Relaxed structures: W2MoN3

One point defect at a time was put into W2MoN3: Mo vacancy; B interstitial. The perfect cell has 24 atoms. Its lattice was held, and the atoms relaxed.

A neutral B interstitial in W2MoN3 (P-6m2), 24-atom cell, relaxed in LDA (VASP):
25
Lattice="5.678 0 0 -2.839 4.9173 0 0 0 8.5351" pbc="T T T"
W 1.384 2.48 1.315
W 2.817 0.044 1.353
W 5.656 0.013 1.385
W 4.21 2.456 1.353
N 4.218 0.843 2.642
N 1.403 0.92 2.558
N 2.744 3.243 2.558
B -0.043 3.303 2.852
N -1.063 3.892 3.745
Mo 1.692 2.302 4.12
Mo -2.599 4.779 4.339
Mo -1.116 2.08 4.387
Mo 0.48 4.844 4.387
N 1.57 0.774 5.767
N 0.151 3.191 5.81
N 2.954 3.172 5.767
N 4.432 0.72 5.893
W -1.332 2.426 7.122
W 1.528 2.396 7.059
W -2.705 4.841 7.122
W 0.073 4.859 7.122
N 1.44 0.807 8.479
N 4.32 0.785 8.508
N -0.002 3.28 8.53
N 2.86 3.268 8.479
